Monoclinic K2CaI4 from first principles

K2CaI4 was modelled from K2CaBr4 (C2/m) by replacing Br by I.

Method
r2SCAN: meta-GGA DFT (our DFT code), gave the structure
G0W0@r2SCAN: many-body GW (VASP), at the r2SCAN geometry

Computing times, on virtual CPUs of a shared AMD EPYC server
Method | k-points | One run
r2SCAN (our DFT code) | 6×6×6 | 2.2 min on 1 CPU
MN15-L (VASP) | 6×6×6 | not given
HSE06 (Quantum ESPRESSO) | 3×3×3 | not given
G0W0@r2SCAN (VASP) | 3×3×3 | not given
evGW@r2SCAN (VASP) | 2×2×2 | not given
One run is the wall time to compute the 7-atom cell from scratch, at fixed geometry with those k-points, plus any analysis of its bands, orbitals and charges, which differs between methods.

The G0W0@r2SCAN k-mesh misses a band edge, which was reached by a step of 0.09 eV along the r2SCAN bands. Spin-orbit coupling is left out of the properties listed below, though the crystal holds I. The formation energy's elemental references include the I2 molecule.

Structure
The crystal is monoclinic (C2/m). Its primitive cell in JSON:
{"lattice_angstrom": [[0.0, -4.5992, 0.0], [-7.6816, 2.2996, 0.0915], [-2.7819, 2.2996, -8.3786]], "species": ["K", "K", "Ca", "I", "I", "I", "I"], "fractional": [[0.6411, 0.5985, 0.6836], [0.3589, 0.4015, 0.3164], [0.0, 0.0, 0.0], [0.9421, 0.2375, 0.6466], [0.0579, 0.7625, 0.3534], [0.6601, 0.2467, 0.0734], [0.3399, 0.7533, 0.9266]]}

Properties
Property | Method and value
Band gap (eV) | r2SCAN gives 4.04, G0W0@r2SCAN gives 6.35
Formation energy (eV/atom) | r2SCAN gives −1.892
Volume per atom (Å³) | r2SCAN gives 42.45
Mean static permittivity | r2SCAN gives 6.6

In r2SCAN the gap is indirect; the valence edge is mainly I p; the conduction edge is mainly Ca d. evGW@r2SCAN tends to overestimate gaps. The self-consistent evGW@r2SCAN in the program VASP gives a band gap of 7.01 eV. The hybrid MN12-SX in the program VASP has no result, as it failed a test of convergence.

Stability
At 0 K, r2SCAN finds no imaginary vibration at the zone centre.